Ge2Po2TeS (P-1)

Ge2Po2TeS was derived from GeSeTe (P21/m) by replacing Se by Po, then making a 2 + 2 superlattice of Te and S (010) planes (on the ordered crystal's own axes).

We optimised the atoms and lattice with plane-wave rev-vdW-DF2 in VASP, keeping the symmetry.

Computing times, on virtual CPUs of a shared Intel Xeon server
Method | k-points | One run
rev-vdW-DF2 (VASP) | 6×5×4 | 6.8 min on 16 CPUs
r2SCAN+rVV10 (VASP) | 6×5×4 | 8.3 min on 16 CPUs
OFR2 (VASP) | 6×5×4 | 3.3 min on 16 CPUs
One run is the wall time to compute the 12-atom cell from scratch, at fixed geometry with those k-points, plus any analysis of its bands, orbitals and charges, which differs between methods.

The cell's proportions changed by 23% as it relaxed. The formation energy's elemental references include the S8 molecule. Spin-orbit coupling splits the 6p bands of Po by 2 eV or more, so the gaps, masses and densities of states of a method without it are rough. The density of states is a broadened average over interpolated bands, and can be 20% or more from the value at the Fermi level itself.

The crystal is triclinic (P-1). Its primitive cell in fractional coordinates:
a, b, c = 6.589, 6.844, 7.698 Å; α, β, γ = 85.89°, 86.88°, 93.17°
Ge 0.8737 0.7644 0.5751
Ge 0.9383 0.7524 0.1325
Ge 0.0617 0.2476 0.8675
Ge 0.1263 0.2356 0.4249
Po 0.7274 0.1422 0.5627
Po 0.6227 0.093 0.1328
Po 0.3773 0.907 0.8672
Po 0.2726 0.8578 0.4373
S 0.2742 0.4096 0.6314
S 0.7258 0.5904 0.3686
Te 0.2486 0.4591 0.1299
Te 0.7514 0.5409 0.8701

Formation energy (eV/atom): rev-vdW-DF2 gives −0.047
Volume per atom (Å³): rev-vdW-DF2 gives 28.76
Density of states within 0.4 eV of E_F (states/eV per atom): rev-vdW-DF2 gives 0.38

It has no band gap in rev-vdW-DF2.